Magnetic moments of YRe2FeO8 (P2/c)

The starting structure is that of YCuW2O8 (P2/c), with Cu replaced by Fe, and W replaced by Re.

VASP relaxed the atoms and the lattice in PBE+U, with PBE PAW potentials (O, Fe_pv, Y_sv, Re), a 520 eV cutoff, Gaussian smearing of 0.05 eV, U = 5.3 eV on Fe d and 5×4×2 k-points along the computed cell's own vectors. r2SCAN was run once at that geometry, with no U, from the same starting spins. The spins are collinear and spin–orbit coupling is left out, so no moment has an orbital part. An atom's moment is the part within a sphere round it, so the atoms' moments needn't add up to the cell's. In a test, such moments on V to Ni lay typically 0.2 to 0.4 μB from measured ordered moments. In a test, a search of spin orders like the one below ended with antiparallel spins for three in four known antiferromagnets, and with parallel ones for seven in eight ferromagnets.

Computing times, on virtual CPUs of a shared Intel Xeon server
Method | k-points | Work | Runs | Total CPU time
PBE+U (VASP) | 5×4×2 | 1 cell of 24 atoms, relaxed | 13 | 29 h
r2SCAN (VASP) | 5×4×2 | 1 cell of 24 atoms, fixed geometry | 1 | 8.1 h
A total includes any relaxation, mostly from another method's geometry, and further runs for band edges, spin states, other properties or references, whose cells and meshes can differ.

In a metal, r2SCAN tends to overstate moments. The PBE+U formation energy is against the pure elements, each relaxed by the same method but with no U on Fe. It includes the fitted corrections of Wang et al. (2021) that the Materials Project uses: −0.687 eV for each O and −2.256 eV for each Fe. In a test on known compounds, such values lay typically 0.05 eV per atom from measured enthalpies, and over 0.18 in one case of ten. It doesn't show whether the crystal is stable against other compounds.

The crystal is monoclinic, P2/c (No. 13), with a = 5.281 Å, b = 5.639 Å, c = 10.722 Å, β = 112.7°. These and the sites are of the conventional cell, and the computed one has 24 atoms.

Element | Site | Position | Spin moment in PBE+U (μB) | Spin moment in r2SCAN (μB)
O | 4g | 0.2407, 0.3667, 0.1427 | −0.03 | −0.02
O | 4g | 0.6371, 0.0767, 0.1115 | 0.01 | 0.00
O | 4g | 0.2570, 0.6082, 0.3800 | 0.00 | 0.00
O | 4g | 0.1464, 0.1154, 0.5901 | 0.00 | −0.01
Fe | 2e | 0, 0.3224, 1/4 | 3.71 | 3.69
Y | 2f | 1/2, 0.6966, 1/4 | −0.02 | −0.05
Re | 4g | 0.2565, 0.1660, 0.0054 | −0.35 | −1.29

Property | Method and value
Net spin moment of the 24-atom cell | PBE+U gives 5.95 μB, r2SCAN gives 2.00 μB
Formation energy | PBE+U gives −2.309 eV/atom
Volume | PBE+U gives 12.27 Å³ per atom

In PBE+U the state given has antiparallel spins that don't cancel, and no gap or one of under 0.1 eV. Its spins started with sizes of 5 μB on Fe and 1 μB on Re. The crystal was first relaxed from a start with parallel spins, and two other patterns of signs were then tried at that geometry. The first state is the one given. The nearest other had antiparallel spins that cancel, and lay 5 meV per atom of Fe or Re above it. So small a difference leaves the true order open. The relaxation kept the symmetry of the atoms and their starting spins. Any distortions of under 0.02 Å were then averaged out. r2SCAN reached another spin state than PBE+U did.